Relaxed structures: Ag2CO3

Hydrostatic pressure was applied to Ag2CO3. The atoms and the lattice relaxed at each pressure.

Ag2CO3 (P21/m), relaxed in LDA (Quantum ESPRESSO):
{"group": "P2_1/m", "cell": {"a": 3.021, "b": 9.465, "c": 4.883, "beta": 94.61}, "sites": [["Ag", "4f", 0.2462, 0.5702, 0.199], ["C", "2e", 0.1802, 0.25, 0.2878], ["O", "2e", 0.0199, 0.75, 0.9569], ["O", "4f", 0.2769, 0.1328, 0.4093]]}

Ag2CO3 (P21/m), at 4 GPa, relaxed in r2SCAN (VASP):
{"group": "P2_1/m", "cell": {"a": 3.047, "b": 9.558, "c": 4.827, "beta": 90.38}, "sites": [["Ag", "4f", 0.2319, 0.5739, 0.1994], ["C", "2e", 0.2361, 0.25, 0.2813], ["O", "2e", 0.0803, 0.25, 0.0298], ["O", "4f", 0.3152, 0.1336, 0.4046]]}

Ag2CO3 (P21/m), at 4 GPa, relaxed in PBEsol (VASP):
{"group": "P2_1/m", "cell": {"a": 3.006, "b": 9.515, "c": 4.847, "beta": 92.52}, "sites": [["Ag", "4f", 0.2405, 0.5713, 0.1986], ["C", "2e", 0.2052, 0.25, 0.2841], ["O", "2e", 0.0233, 0.25, 0.035], ["O", "4f", 0.2947, 0.1328, 0.4073]]}

Ag2CO3 (P21/m), at 4 GPa, relaxed in LDA (Quantum ESPRESSO):
{"group": "P2_1/m", "cell": {"a": 2.933, "b": 9.396, "c": 4.813, "beta": 92.26}, "sites": [["Ag", "4f", 0.2422, 0.5718, 0.1982], ["C", "2e", 0.2024, 0.25, 0.2872], ["O", "2e", 0.0164, 0.25, 0.0392], ["O", "4f", 0.2931, 0.1322, 0.4097]]}

Ag2CO3 (P21/m), at 8 GPa, relaxed in r2SCAN (VASP):
{"group": "P2_1/m", "cell": {"a": 2.972, "b": 9.474, "c": 4.776, "beta": 91.66}, "sites": [["Ag", "4f", 0.2266, 0.0752, 0.8011], ["C", "2e", 0.259, 0.75, 0.7208], ["O", "2e", 0.1165, 0.75, 0.9755], ["O", "4f", 0.3329, 0.6328, 0.5967]]}

Ag2CO3 (P21/m), at 8 GPa, relaxed in PBEsol (VASP):
{"group": "P2_1/m", "cell": {"a": 2.932, "b": 9.435, "c": 4.784, "beta": 90.31}, "sites": [["Ag", "4f", 0.2354, 0.5731, 0.198], ["C", "2e", 0.231, 0.25, 0.2822], ["O", "2e", 0.0652, 0.25, 0.0292], ["O", "4f", 0.3142, 0.1321, 0.4064]]}

Ag2CO3 (P21/m), at 8 GPa, relaxed in LDA (Quantum ESPRESSO):
{"group": "P2_1/m", "cell": {"a": 2.874, "b": 9.329, "c": 4.756, "beta": 90.25}, "sites": [["Ag", "4f", 0.2371, 0.5734, 0.1977], ["C", "2e", 0.2277, 0.25, 0.2848], ["O", "2e", 0.0573, 0.25, 0.0332], ["O", "4f", 0.3123, 0.1316, 0.4085]]}

Ag2CO3 (P21/m), at 8 GPa, relaxed in SOGGA11 (VASP):
{"group": "P2_1/m", "cell": {"a": 3.208, "b": 9.913, "c": 4.897, "beta": 95.36}, "sites": [["Ag", "4f", 0.248, 0.5649, 0.1994], ["C", "2e", 0.2015, 0.25, 0.258], ["O", "2e", 0.0268, 0.25, 0.0093], ["O", "4f", 0.2888, 0.139, 0.3823]]}

Ag2CO3 (P21/m), at 12 GPa, relaxed in r2SCAN (VASP):
{"group": "P2_1/m", "cell": {"a": 2.92, "b": 9.407, "c": 4.738, "beta": 93.04}, "sites": [["Ag", "4f", 0.2215, 0.0758, 0.8011], ["C", "2e", 0.2742, 0.75, 0.7218], ["O", "2e", 0.1376, 0.75, 0.9781], ["O", "4f", 0.3461, 0.6322, 0.5974]]}

Ag2CO3 (P21/m), at 12 GPa, relaxed in PBEsol (VASP):
{"group": "P2_1/m", "cell": {"a": 2.879, "b": 9.365, "c": 4.738, "beta": 91.39}, "sites": [["Ag", "4f", 0.2299, 0.0743, 0.8021], ["C", "2e", 0.2517, 0.75, 0.7196], ["O", "2e", 0.0969, 0.75, 0.9754], ["O", "4f", 0.3306, 0.6314, 0.5947]]}

Ag2CO3 (P21/m), at 12 GPa, relaxed in LDA (Quantum ESPRESSO):
{"group": "P2_1/m", "cell": {"a": 2.83, "b": 9.266, "c": 4.714, "beta": 91.27}, "sites": [["Ag", "4f", 0.2322, 0.0745, 0.8025], ["C", "2e", 0.2468, 0.75, 0.7169], ["O", "2e", 0.0875, 0.75, 0.9713], ["O", "4f", 0.3271, 0.6311, 0.5926]]}

Ag2CO3 (P21/m), at 12 GPa, relaxed in SOGGA11 (VASP):
{"group": "P2_1/m", "cell": {"a": 3.038, "b": 9.633, "c": 4.797, "beta": 90.45}, "sites": [["Ag", "4f", 0.2289, 0.072, 0.8016], ["C", "2e", 0.2623, 0.75, 0.7337], ["O", "2e", 0.1267, 0.75, 0.9886], ["O", "4f", 0.3323, 0.6358, 0.6088]]}
